Relaxed structures from a DFT study of interstitial Ru in BeO (P63mc)

They can include metastable forms and reference structures, such as a clean host or a free molecule. Learned potentials proposed many of the starting structures, and made any amorphous part.

A periodic cell (Be112O112Ru, charge +4, net moment 2 μB), relaxed in r2SCAN:
225
Lattice="-1.3454 11.6517 -4.3705 -9.4179 6.991 4.3705 9.4179 -2.3303 8.741" pbc="T T T"
Ru -1.375 11.634 -3.687
O -1.34 8.558 -2.71
O -4.02 13.203 -2.706
O -2.649 10.899 -2.517
O -0.034 10.908 -2.489
Be -1.302 9.942 -1.949
Be -2.801 12.541 -1.947
O -0.002 3.181 -0.628
O -1.347 5.443 -0.538
O -2.687 7.769 -0.527
O -0.003 7.765 -0.528
O -4.036 10.097 -0.519
O 1.346 10.092 -0.517
O -5.375 12.43 -0.527
O -6.72 14.752 -0.539
O -1.343 10.073 -0.411
O -2.707 12.441 -0.406
Be -1.359 3.909 0.003
Be -2.683 6.214 0.005
Be 0.003 6.212 0.009
Be -4.021 8.541 0.017
Be 1.339 8.534 0.018
Be -5.376 10.886 0.014
Be 2.682 10.88 0.012
Be -6.725 13.207 0
Be -8.059 15.508 -0.002
Be -1.343 8.498 0.074
Be -2.707 10.86 0.082
Be 0.023 10.863 0.088
Be -4.072 13.227 0.07
Be -1.337 13.228 0.089
O -1.334 3.873 1.65
O -5.331 6.22 1.62
O 3.988 8.55 1.62
O -6.694 8.562 1.617
O -8.044 10.912 1.615
O -9.416 13.214 1.646
O -6.723 13.217 1.647
O -8.078 15.548 1.641
O -4.022 3.88 1.652
O 1.335 3.869 1.651
O -2.673 6.21 1.656
O 0.004 6.206 1.659
O 2.684 6.207 1.657
O -4.029 8.543 1.661
O -1.346 8.527 1.691
O 1.329 8.54 1.661
O -5.379 10.878 1.658
O -2.697 10.868 1.694
O 0.003 10.867 1.699
O 2.683 10.876 1.657
O -4.051 13.213 1.688
O -1.345 13.216 1.71
O -5.385 15.54 1.652
O 0.014 1.507 1.886
Be -2.689 3.133 2.204
Be 2.69 3.117 2.21
Be 0.001 3.172 2.224
Be -3.985 5.435 2.188
Be -1.335 5.447 2.196
Be 1.341 5.441 2.195
Be 4.005 5.399 2.186
Be -5.342 7.77 2.183
Be -2.685 7.761 2.208
Be -0.003 7.758 2.209
Be 2.642 7.758 2.189
Be -6.707 10.128 2.181
Be -4.037 10.094 2.209
Be -1.346 10.086 2.22
Be 1.342 10.089 2.208
Be 3.995 10.101 2.176
Be -5.392 12.429 2.198
Be -2.702 12.421 2.206
Be 0.013 12.421 2.206
Be -8.053 12.469 2.185
Be -9.398 14.743 2.2
Be -6.723 14.757 2.183
Be -4.055 14.759 2.186
Be -8.017 17.055 2.216
Be 1.461 0.84 2.428
Be 6.599 8.469 3.406
O -6.663 5.398 3.741
O 5.325 7.733 3.74
O 4.035 0.778 3.847
O 5.38 3.111 3.836
O -4.029 5.44 3.837
O 4.036 5.43 3.836
O -8.113 7.744 3.764
O -5.407 7.762 3.834
O 2.688 7.766 3.838
O -6.746 10.076 3.834
O -4.05 10.087 3.85
O 1.356 10.089 3.848
O 4.057 10.094 3.83
O -8.07 12.429 3.834
O -5.398 12.415 3.838
O -2.699 12.415 3.842
O 0.009 12.416 3.842
O -6.74 14.755 3.828
O -4.05 14.756 3.849
O -2.686 3.107 3.85
O 0.001 3.113 3.87
O 2.689 3.105 3.856
O -1.341 5.433 3.85
O 1.347 5.431 3.85
O -2.699 7.761 3.85
O 0.001 7.758 3.854
O -1.347 10.09 3.856
O 1.371 0.79 3.979
Be -1.345 13.137 4.328
Be -4.053 13.169 4.344
Be 1.363 13.169 4.343
Be -5.422 15.544 4.34
Be 2.727 1.572 4.443
Be 5.377 1.565 4.367
Be -4.035 3.888 4.373
Be -1.349 3.892 4.39
Be 1.353 3.89 4.391
Be 4.04 3.883 4.374
Be -5.357 6.217 4.371
Be -2.685 6.215 4.375
Be 0.002 6.213 4.375
Be 2.689 6.211 4.367
Be 5.375 6.191 4.364
Be -4.029 8.542 4.379
Be -1.346 8.537 4.376
Be 1.341 8.539 4.374
Be 4.014 8.546 4.365
Be -6.67 8.576 4.416
Be -8.059 10.894 4.376
Be -5.382 10.871 4.377
Be -2.697 10.852 4.376
Be 0.004 10.853 4.373
Be 2.687 10.868 4.372
Be 5.322 10.916 4.395
Be -6.734 13.205 4.374
O 6.689 -0.753 5.98
O 5.381 1.562 6.019
O 4.041 3.89 6.025
O 6.723 3.905 6.014
O -5.398 6.212 6.012
O -2.69 6.211 6.031
O 2.693 6.213 6.029
O 5.391 6.232 6.009
O -6.74 8.534 6.045
O -4.047 8.535 6.022
O -1.346 8.541 6.025
O 1.351 8.541 6.024
O 4.057 8.541 6.01
O -5.399 10.855 6.025
O -2.7 10.861 6.024
O 0.006 10.863 6.021
O 2.71 10.857 6.019
O -4.058 13.16 5.992
O -1.344 13.158 5.987
O 1.371 13.159 5.992
O 2.709 1.562 6.064
O -1.346 3.885 6.057
O 1.348 3.886 6.06
O 0.002 6.21 6.051
O -2.723 15.518 6.082
Be -1.349 14.664 6.251
Be 6.706 0.813 6.544
Be 5.385 3.112 6.55
Be -4.037 5.436 6.543
Be -1.354 5.444 6.532
Be 1.355 5.444 6.529
Be 4.04 5.433 6.542
Be -2.693 7.774 6.541
Be -0.001 7.785 6.534
Be 2.687 7.771 6.541
Be -1.347 10.093 6.546
Be 1.35 10.092 6.548
Be -2.71 12.385 6.545
Be 0.02 12.385 6.544
Be -4.245 14.638 6.457
Be 4.047 0.775 6.566
Be -0.001 3.107 6.556
Be 2.714 3.107 6.557
Be 8.056 3.152 6.554
Be 6.713 5.429 6.571
Be 5.316 7.728 6.592
Be -5.364 7.761 6.575
Be -4.043 10.086 6.558
Be 4.024 10.086 6.571
Be 2.724 12.389 6.556
O 8.071 -1.549 8.087
O -1.343 14.755 8.087
O 4.056 0.766 8.209
O 6.74 0.769 8.2
O 2.705 3.106 8.222
O 5.396 3.103 8.199
O -4.051 5.442 8.191
O 4.053 5.442 8.192
O -2.697 7.779 8.191
O 0.002 7.78 8.208
O 2.704 7.778 8.19
O -1.345 10.112 8.196
O 1.35 10.108 8.195
O -2.684 12.443 8.198
O 0 12.439 8.198
O 0 3.111 8.269
O -1.347 5.44 8.256
O 1.349 5.44 8.261
Be -1.382 3.868 8.631
Be 1.381 3.865 8.62
Be -0.003 6.255 8.607
Be 5.383 1.561 8.74
Be 4.077 3.892 8.711
Be -2.747 6.25 8.688
Be 2.751 6.248 8.691
Be -1.368 8.573 8.702
Be 1.37 8.571 8.704
Be -2.696 10.869 8.733
Be 0.005 10.866 8.732
Be -1.34 13.129 8.763
O -1.371 8.586 10.356
O 1.377 3.866 10.464
O 0 6.25 10.463
Be -1.428 5.483 10.624
Be 1.416 5.479 10.598
Be 2.905 2.985 10.829
Be 0.001 8.011 10.827
Be 1.476 3.79 12.146
Be -0.015 6.374 12.147

A periodic cell (Be112O112Ru), relaxed in r2SCAN:
225
Lattice="-1.3454 11.6517 -4.3705 -9.4179 6.991 4.3705 9.4179 -2.3303 8.741" pbc="T T T"
Ru -1.317 11.107 -3.041
O -1.345 8.329 -2.666
O -4.138 13.345 -2.724
Be -2.911 12.499 -2.166
Be -1.329 9.633 -1.829
O -4.047 10.095 -0.551
O 0.01 3.129 -0.533
O -1.339 5.444 -0.531
O -2.699 7.749 -0.51
O 0.018 7.75 -0.512
O 1.371 10.096 -0.546
O -5.386 12.434 -0.543
O -2.711 12.422 -0.543
O -6.713 14.761 -0.535
O -1.339 9.989 -0.345
Be 0.01 1.574 -0.032
Be -1.343 3.894 0.002
Be -2.696 6.199 0.01
Be 0.017 6.2 0.01
Be -4.04 8.546 0.004
Be 1.361 8.545 0.003
Be -5.391 10.882 -0.009
Be -2.709 10.865 0.01
Be 0.031 10.868 0.011
Be -6.726 13.21 -0.005
Be -4.047 13.217 0.007
Be -8.06 15.54 -0.009
Be -1.341 8.446 0.126
O -4.061 3.929 1.649
O -5.369 6.24 1.635
O 2.7 6.23 1.647
O -6.7 8.564 1.629
O 4.022 8.558 1.63
O -5.369 10.887 1.641
O 2.689 10.879 1.647
O -6.715 13.207 1.647
O -4.025 13.209 1.649
O -1.338 13.2 1.636
O -8.051 15.545 1.648
O 0.022 1.598 1.683
O -1.34 3.906 1.655
O 1.359 3.913 1.654
O -2.683 6.218 1.656
O 0.012 6.217 1.658
O -1.34 8.509 1.72
O -4.022 8.555 1.655
O 1.341 8.552 1.651
O -8.061 10.873 1.65
O -2.69 10.88 1.659
O 0.012 10.88 1.66
O -9.388 13.162 1.653
O -5.349 15.53 1.653
Be 1.589 0.884 2.221
Be 0.011 3.14 2.206
Be -2.719 3.18 2.193
Be 2.738 3.196 2.198
Be -1.334 5.447 2.192
Be -4.034 5.459 2.184
Be 1.357 5.453 2.189
Be 4.053 5.468 2.185
Be -5.37 7.783 2.18
Be -2.695 7.759 2.215
Be 0.016 7.758 2.215
Be 2.685 7.778 2.18
Be -6.71 10.112 2.174
Be -4.03 10.108 2.188
Be -1.339 10.098 2.19
Be 1.348 10.102 2.19
Be 4.034 10.106 2.176
Be -8.049 12.413 2.186
Be -5.37 12.437 2.179
Be -2.681 12.431 2.182
Be 0.004 12.431 2.185
Be -9.363 14.681 2.198
Be -6.7 14.759 2.179
Be -4.015 14.757 2.186
Be -7.887 17.108 2.175
O 1.384 0.778 3.838
O 4.052 0.78 3.83
O -2.68 3.121 3.844
O 0.01 3.113 3.844
O 2.7 3.125 3.849
O 5.378 3.105 3.833
O -6.631 5.42 3.77
O -3.989 5.44 3.828
O -1.324 5.44 3.839
O 1.348 5.439 3.839
O 4.027 5.439 3.837
O 5.278 7.74 3.756
O -5.352 7.784 3.838
O 2.651 7.768 3.824
O -8.003 7.874 3.759
O -6.696 10.148 3.823
O -4.024 10.113 3.837
O -1.343 10.104 3.839
O 1.337 10.103 3.837
O 4.018 10.109 3.833
O -8.056 12.436 3.837
O -2.68 12.437 3.83
O 0.001 12.434 3.833
O -5.366 12.45 3.825
O -6.716 14.765 3.828
O -4.022 14.765 3.834
O -2.682 7.769 3.851
O -0.001 7.764 3.851
Be 6.492 8.631 4.243
Be 0.007 1.55 4.346
Be -7.753 6.38 4.301
Be 4.06 -0.771 4.368
Be 2.72 1.569 4.387
Be 5.39 1.556 4.367
Be -4.02 3.89 4.373
Be -1.333 3.889 4.379
Be 1.354 3.889 4.38
Be 4.041 3.893 4.376
Be -5.293 6.223 4.38
Be -2.656 6.215 4.38
Be 0.012 6.213 4.381
Be 2.683 6.218 4.37
Be 5.37 6.213 4.356
Be 3.969 8.549 4.371
Be -6.665 8.623 4.367
Be -4.011 8.562 4.376
Be -1.34 8.551 4.375
Be 1.327 8.551 4.377
Be -8.056 10.891 4.372
Be -5.357 10.91 4.369
Be -2.681 10.888 4.371
Be -0.003 10.884 4.373
Be 2.674 10.886 4.369
Be -6.713 13.216 4.368
Be -4.021 13.213 4.361
Be -1.339 13.211 4.375
Be -5.371 15.543 4.362
O -7.416 6.515 5.849
O 6.124 8.803 5.817
O 6.717 -0.76 6.003
O 5.374 1.548 6.016
O 2.697 1.559 6.027
O 6.705 3.837 6.025
O -1.327 3.882 6.026
O 1.35 3.881 6.027
O 4.035 3.885 6.025
O -5.175 6.221 6.023
O -2.618 6.218 6.026
O 0.018 6.213 6.028
O 2.677 6.208 6.022
O 5.371 6.217 6.014
O 3.857 8.549 6.019
O -3.985 8.574 6.02
O -1.339 8.557 6.023
O 1.294 8.553 6.022
O -6.6 8.708 6.021
O -5.345 10.933 6.019
O -2.679 10.89 6.02
O -0.01 10.888 6.023
O 2.648 10.899 6.017
O -4.024 13.215 6.003
O -1.343 13.21 6.021
O 1.34 13.212 6.01
O -2.693 15.549 6.022
Be 4.024 5.438 6.549
Be -5.304 7.793 6.544
Be 5.223 7.781 6.532
Be 3.971 10.118 6.54
Be -4.06 14.759 6.511
Be 4.037 0.776 6.556
Be 6.724 0.786 6.55
Be 0.01 3.1 6.554
Be 2.693 3.111 6.561
Be 5.367 3.087 6.556
Be 8.077 3.094 6.558
Be -3.933 5.432 6.566
Be -1.309 5.435 6.562
Be 1.349 5.43 6.56
Be 6.678 5.356 6.571
Be -2.663 7.776 6.554
Be -0.015 7.773 6.557
Be 2.608 7.765 6.563
Be -4.019 10.122 6.554
Be -1.344 10.109 6.558
Be 1.323 10.106 6.554
Be -2.685 12.437 6.558
Be -0.002 12.438 6.56
Be 2.681 12.446 6.554
Be -1.351 14.757 6.585
O 8.034 -1.47 8.128
O 4.032 0.784 8.204
O 6.715 0.814 8.197
O 0.008 3.108 8.207
O 2.692 3.114 8.21
O 5.375 3.113 8.204
O -4.007 5.438 8.211
O -1.33 5.44 8.209
O 1.352 5.438 8.21
O 4.039 5.445 8.196
O -2.682 7.774 8.203
O -0.001 7.773 8.205
O 2.674 7.769 8.211
O -1.344 10.099 8.211
O 1.348 10.098 8.204
O -2.711 12.4 8.213
O 0.012 12.42 8.216
O -1.427 14.649 8.209
Be 6.692 -0.726 8.731
Be 2.688 1.558 8.737
Be 5.37 1.571 8.741
Be -1.333 3.888 8.743
Be 1.346 3.887 8.748
Be 4.039 3.897 8.734
Be -2.678 6.223 8.737
Be 0.009 6.223 8.731
Be 2.698 6.222 8.733
Be -1.341 8.547 8.742
Be 1.343 8.548 8.743
Be -2.7 10.86 8.741
Be 0.009 10.867 8.74
Be -1.358 13.163 8.755
O 1.347 3.896 10.405
O 0.009 6.234 10.368
O -1.341 8.542 10.392
Be 2.714 3.109 10.889
Be -1.348 5.471 10.883
Be 1.364 5.474 10.883
Be 0.008 7.777 10.923

A periodic cell (Be112O112Ru, charge -2), relaxed in r2SCAN with forces of up to 0.14 eV/Å left:
225
Lattice="-1.3454 11.6517 -4.3705 -9.4179 6.991 4.3705 9.4179 -2.3303 8.741" pbc="T T T"
O -2.471 11.163 -2.973
O 0.135 10.959 -2.772
O -1.411 8.517 -2.733
O -4.027 13.232 -2.743
Be -0.053 7.807 -2.187
Be -2.579 12.551 -2.202
Be -2.095 9.87 -1.979
O -5.449 12.515 -0.552
O -2.65 12.493 -0.56
O 0.015 3.097 -0.549
O -1.294 5.342 -0.529
O 0.019 7.76 -0.532
O -1.364 10.076 -0.479
O 1.348 10.096 -0.544
O -6.752 14.79 -0.534
O -2.522 7.501 -0.408
Be 0.028 1.563 -0.021
Be -1.318 3.837 -0.001
Be -2.627 6.044 0.049
Be 0.003 6.204 -0.008
Be -1.338 8.505 0.04
Be 1.339 8.551 -0.018
Be -0.019 10.852 -0.043
Be 2.679 10.869 -0.023
Be -4.041 13.185 -0.004
Be -6.768 13.255 0.007
Be -5.389 15.532 0.006
Be -8.098 15.554 0.008
Be -9.403 17.87 0.043
Be -3.881 8.132 0.111
Be -2.66 10.946 0.063
Be -5.505 11.02 0.125
O -4.099 10.514 0.239
O 0.07 1.645 1.63
O 2.678 6.225 1.628
O 1.345 8.538 1.64
O 4.042 8.542 1.638
O 0.028 10.853 1.648
O 2.689 10.862 1.626
O -8.098 15.55 1.647
O -4.044 3.865 1.654
O -1.334 3.873 1.658
O 1.357 3.915 1.65
O -2.682 6.141 1.704
O -5.385 6.169 1.67
O -0.003 6.208 1.653
O -4.011 8.44 1.68
O -6.722 8.544 1.66
O -1.331 8.525 1.697
O -8.126 10.88 1.651
O -9.439 13.21 1.656
O -6.764 13.249 1.656
O -4.046 13.19 1.655
O -1.334 13.221 1.655
O -5.386 15.529 1.652
Be -4.047 10.149 1.816
O -2.545 10.932 1.789
O -5.582 10.967 1.806
Be 4.021 5.424 2.142
Be 4.04 10.112 2.135
Be 1.377 0.755 2.16
Be -2.688 3.115 2.19
Be 0.035 3.14 2.189
Be 2.703 3.112 2.17
Be -4.04 5.411 2.21
Be -1.334 5.415 2.207
Be 1.347 5.447 2.177
Be -5.382 7.748 2.202
Be -2.666 7.732 2.228
Be 0.007 7.759 2.193
Be 2.683 7.764 2.155
Be -6.792 10.102 2.239
Be -1.306 10.089 2.227
Be 1.35 10.088 2.17
Be -8.095 12.441 2.181
Be -2.672 12.435 2.224
Be -0.011 12.393 2.172
Be -5.428 12.464 2.239
Be -4.044 14.744 2.178
Be -6.761 14.784 2.183
Be -8.105 17.119 2.164
O 1.344 0.773 3.83
O 4.035 0.77 3.825
O -2.693 3.112 3.838
O 0.011 3.125 3.838
O 2.676 3.092 3.822
O 5.375 3.099 3.827
O -6.721 5.433 3.823
O 1.334 5.432 3.822
O 3.983 5.405 3.751
O -8.072 7.771 3.811
O -5.385 7.755 3.843
O 0.011 7.753 3.846
O 2.68 7.757 3.79
O 5.394 7.78 3.838
O -4.04 10.091 3.848
O 1.352 10.084 3.833
O 4.039 10.14 3.759
O -8.067 12.428 3.831
O -0.014 12.398 3.831
O -6.728 14.771 3.833
O -4.036 14.763 3.83
O -4.034 5.427 3.85
O -1.337 5.426 3.851
O -2.677 7.749 3.861
O -6.758 10.082 3.871
O -1.321 10.071 3.875
O -2.695 12.447 3.864
O -5.386 12.46 3.871
Be 6.833 8.607 4.223
Be 5.361 6.141 4.296
Be 2.686 6.199 4.336
Be -4.037 8.568 4.346
Be 3.992 8.586 4.252
Be -5.365 10.856 4.331
Be -2.713 10.851 4.334
Be 2.68 1.535 4.354
Be 5.374 1.547 4.357
Be 0.021 1.569 4.37
Be -1.344 3.875 4.374
Be 1.35 3.883 4.367
Be 4.021 3.858 4.357
Be -5.385 6.209 4.381
Be -2.69 6.204 4.379
Be 0.004 6.205 4.375
Be -6.728 8.536 4.382
Be -1.337 8.532 4.385
Be 1.353 8.534 4.378
Be -8.07 10.878 4.376
Be -0.002 10.855 4.382
Be 2.682 10.875 4.353
Be -6.734 13.215 4.364
Be -4.037 13.211 4.38
Be -1.347 13.195 4.367
Be 1.32 13.169 4.369
Be -5.382 15.535 4.356
O 5.283 5.758 5.775
O 3.934 8.76 5.827
O 2.67 1.506 6.009
O 5.371 1.513 6.009
O 3.968 3.749 6.01
O 6.734 3.786 6.033
O -1.352 3.875 6.022
O 1.334 3.872 6.019
O -5.344 6.21 6.021
O -2.682 6.204 6.024
O -0.007 6.205 6.02
O 2.65 6.181 5.974
O -4.025 8.54 6.018
O -1.337 8.533 6.029
O 1.357 8.537 6.022
O -6.694 8.571 6.021
O -5.378 10.873 6.001
O -2.687 10.864 6.009
O -0.002 10.868 6.029
O 2.649 10.93 6.006
O -4.034 13.211 6.021
O -1.336 13.198 6
O 1.325 13.201 6.018
O -2.685 15.534 6.004
Be 5.498 8.466 6.088
Be 4.024 0.756 6.537
Be 6.723 0.768 6.534
Be 5.374 3.066 6.549
Be 3.965 5.317 6.487
Be -4.034 5.434 6.548
Be -1.345 5.43 6.55
Be 1.337 5.43 6.545
Be 2.793 7.749 6.547
Be -5.373 7.766 6.539
Be -2.691 7.766 6.544
Be -4.035 10.098 6.535
Be 3.98 10.193 6.547
Be -2.68 12.411 6.533
Be -1.322 14.745 6.527
Be -4.028 14.755 6.546
Be 2.656 3.041 6.551
Be -0.002 3.103 6.552
Be 8.068 3.079 6.557
Be 6.643 5.437 6.597
Be 0.017 7.764 6.551
Be -1.352 10.093 6.553
Be 1.339 10.091 6.556
Be -0.009 12.421 6.565
Be 2.663 12.45 6.56
Ru 5.181 7.084 7.337
O 8.082 -1.494 8.107
O -2.673 12.406 8.149
O -1.31 14.745 8.145
O 4.021 0.761 8.193
O 6.729 0.77 8.193
O 2.655 3.042 8.204
O 5.379 3.04 8.219
O -0.004 3.104 8.201
O -4.034 5.434 8.196
O -1.343 5.432 8.195
O 1.344 5.429 8.194
O -2.695 7.765 8.191
O -0.009 7.762 8.194
O 2.666 7.775 8.223
O -1.351 10.087 8.203
O 1.327 10.104 8.21
O -0.011 12.426 8.21
O 3.968 5.27 8.252
Be 6.736 -0.767 8.695
Be 5.372 1.515 8.738
Be -1.344 3.879 8.728
Be 1.347 3.875 8.728
Be -2.692 6.216 8.712
Be 0.011 6.211 8.721
Be -1.351 8.539 8.73
Be 1.322 8.542 8.741
Be -0.02 10.879 8.75
Be 4.005 3.78 8.758
Be 2.713 6.192 8.754
Be -2.698 10.869 8.761
Be -1.37 13.212 8.751
O -2.689 6.214 10.345
O 1.354 3.884 10.368
O 0.014 6.212 10.357
O -1.351 8.514 10.376
Be 2.682 3.098 10.935
Be 1.353 5.431 10.918
Be -1.337 5.458 10.867
Be -0.014 7.76 10.914

A periodic cell (Be112O112Ru, charge +1, net moment 1 μB), relaxed in r2SCAN with forces of up to 0.20 eV/Å left:
225
Lattice="-1.3454 11.6517 -4.3705 -9.4179 6.991 4.3705 9.4179 -2.3303 8.741" pbc="T T T"
Ru -1.327 11.633 -3.771
O -1.337 8.561 -2.714
O -4.021 13.201 -2.726
O -2.665 10.874 -2.416
O 0.064 10.837 -2.305
Be -1.306 10.043 -1.973
Be -2.735 12.454 -1.998
O -0.015 3.178 -0.618
O -1.351 5.45 -0.543
O -2.69 7.77 -0.529
O 0.003 7.765 -0.523
O -4.059 10.088 -0.492
O -5.379 12.432 -0.533
O -6.721 14.752 -0.54
O -1.348 10.057 -0.373
O 1.399 10.06 -0.446
O -2.718 12.446 -0.395
Be -1.369 3.91 -0.004
Be -2.691 6.223 -0.003
Be 0 6.216 0.001
Be -4.03 8.548 0.01
Be 1.353 8.527 0.031
Be -5.379 10.881 0.006
Be 2.696 10.875 0.022
Be -6.723 13.204 -0.006
Be -8.062 15.516 0.006
Be -1.343 8.515 0.065
Be -2.705 10.863 0.06
Be 0.027 10.855 0.053
Be -4.056 13.219 0.051
O -4.03 3.884 1.649
O -1.339 3.875 1.642
O 1.337 3.873 1.645
O -5.349 6.221 1.62
O -6.69 8.572 1.591
O 3.999 8.555 1.618
O -8.059 10.9 1.616
O -9.418 13.214 1.646
O -6.727 13.209 1.645
O -8.061 15.531 1.648
O -5.382 15.535 1.643
O -2.682 6.209 1.65
O 0.002 6.204 1.654
O 2.685 6.209 1.652
O -4.028 8.54 1.661
O -1.345 8.518 1.697
O 1.336 8.529 1.677
O -5.383 10.884 1.657
O -2.702 10.87 1.7
O 0.004 10.867 1.702
O 2.681 10.89 1.667
O -4.057 13.218 1.684
O -1.349 13.22 1.705
O 0.012 1.531 1.949
Be -2.681 3.105 2.186
Be 0.003 3.1 2.216
Be 2.679 3.097 2.192
Be -4.007 5.434 2.183
Be -1.339 5.431 2.185
Be 1.34 5.428 2.187
Be 4.015 5.416 2.183
Be -5.358 7.775 2.174
Be -2.688 7.759 2.203
Be -0.002 7.752 2.207
Be 2.663 7.761 2.191
Be -6.714 10.121 2.172
Be -4.039 10.098 2.199
Be -1.347 10.09 2.204
Be 1.34 10.094 2.2
Be 4.001 10.115 2.166
Be -5.391 12.431 2.193
Be -2.702 12.427 2.193
Be 0.006 12.426 2.19
Be -8.066 12.453 2.18
Be -9.41 14.768 2.192
Be -6.725 14.755 2.182
Be -4.047 14.764 2.185
Be -8.033 17.064 2.258
Be 1.411 0.769 2.395
Be -7.97 6.155 3.64
O -8.009 7.83 3.632
Be 6.606 8.573 3.633
O 5.323 7.753 3.749
Be -9.498 8.651 3.696
O 4.036 0.777 3.842
O -2.689 3.109 3.841
O 2.69 3.11 3.846
O 5.377 3.115 3.829
O -6.661 5.4 3.752
O -4.028 5.439 3.831
O -1.344 5.439 3.838
O 1.348 5.439 3.839
O 4.036 5.439 3.831
O -5.388 7.765 3.827
O -2.697 7.764 3.846
O 2.685 7.769 3.837
O -6.734 10.099 3.828
O -4.049 10.091 3.845
O 1.342 10.096 3.848
O 4.011 10.106 3.822
O -8.073 12.43 3.831
O -5.392 12.421 3.838
O -2.701 12.421 3.836
O 0.005 12.423 3.834
O -6.728 14.743 3.832
O -4.045 14.76 3.839
O 0 3.135 3.884
O -0.001 7.761 3.851
O -1.35 10.094 3.851
O 1.376 0.799 3.998
Be -4.047 13.186 4.346
Be -1.348 13.169 4.328
Be 1.349 13.189 4.346
Be -5.407 15.544 4.34
Be 0.002 1.573 4.43
Be 2.713 1.569 4.43
Be 5.372 1.567 4.357
Be -4.032 3.884 4.364
Be -1.345 3.891 4.38
Be 1.347 3.891 4.383
Be 4.034 3.889 4.366
Be -5.362 6.217 4.375
Be -2.686 6.214 4.368
Be 0.002 6.212 4.369
Be 2.69 6.216 4.365
Be 5.381 6.211 4.364
Be -4.038 8.543 4.373
Be -1.348 8.543 4.37
Be 1.34 8.544 4.37
Be -6.705 8.563 4.379
Be 4.015 8.558 4.366
Be -8.068 10.886 4.37
Be -5.386 10.873 4.373
Be -2.699 10.863 4.368
Be -0.003 10.866 4.369
Be 2.677 10.877 4.37
Be -6.731 13.201 4.371
O 5.371 1.579 6.009
O -1.351 3.89 6.038
O 1.35 3.892 6.04
O 4.038 3.899 6.017
O 6.724 3.905 6.012
O -5.376 6.207 6.014
O -2.687 6.215 6.018
O 0.002 6.215 6.026
O 2.693 6.221 6.017
O 5.388 6.232 6.006
O -6.74 8.53 6.029
O -4.048 8.541 6.017
O -1.346 8.546 6.016
O 1.349 8.546 6.016
O 4.051 8.546 6.008
O -5.397 10.864 6.021
O -2.701 10.866 6.018
O 0.003 10.868 6.019
O 2.7 10.868 6.019
O -4.054 13.181 5.994
O -1.349 13.161 5.967
O 1.359 13.179 5.994
O -2.727 15.531 6.016
O 2.708 1.574 6.062
Be -1.357 14.681 6.363
Be 6.698 0.814 6.526
Be 5.38 3.125 6.544
Be 8.062 3.14 6.546
Be -4.038 5.436 6.536
Be -1.348 5.443 6.539
Be 1.352 5.446 6.54
Be 4.046 5.45 6.538
Be -2.697 7.777 6.531
Be 0.001 7.778 6.534
Be 2.7 7.778 6.538
Be -1.349 10.098 6.544
Be 1.351 10.097 6.547
Be -2.705 12.403 6.539
Be 0.008 12.404 6.541
Be -4.156 14.699 6.457
Be 4.04 0.788 6.565
Be -0.001 3.114 6.557
Be 2.702 3.12 6.558
Be 6.729 5.455 6.558
Be -5.387 7.757 6.559
Be 5.391 7.771 6.582
Be -4.048 10.092 6.551
Be 4.046 10.094 6.553
Be 2.711 12.408 6.552
O 7.894 -1.431 7.904
O -1.356 14.664 8
O 4.04 0.78 8.209
O 6.707 0.808 8.188
O 0 3.116 8.23
O 2.697 3.114 8.213
O 5.382 3.117 8.195
O -4.043 5.438 8.177
O -1.35 5.448 8.209
O 1.35 5.446 8.211
O 4.047 5.444 8.186
O -2.699 7.792 8.17
O -0.002 7.785 8.189
O 2.693 7.783 8.184
O -1.348 10.113 8.192
O 1.346 10.108 8.195
O -2.694 12.431 8.193
O 0.003 12.431 8.197
Be 6.67 -0.736 8.722
Be 5.373 1.572 8.737
Be -1.367 3.882 8.679
Be 1.364 3.884 8.685
Be 4.057 3.9 8.712
Be -2.736 6.249 8.667
Be 0 6.245 8.669
Be 2.726 6.241 8.691
Be -1.363 8.568 8.701
Be 1.358 8.564 8.705
Be -2.698 10.879 8.732
Be 0.001 10.876 8.734
Be -1.347 13.175 8.746
O -2.767 6.267 10.286
O 1.371 3.875 10.402
O -0.007 6.258 10.359
O -1.367 8.576 10.352
Be -1.447 5.517 10.683
Be 1.4 5.497 10.734
Be 2.811 3.042 10.827
Be -0.005 7.895 10.823
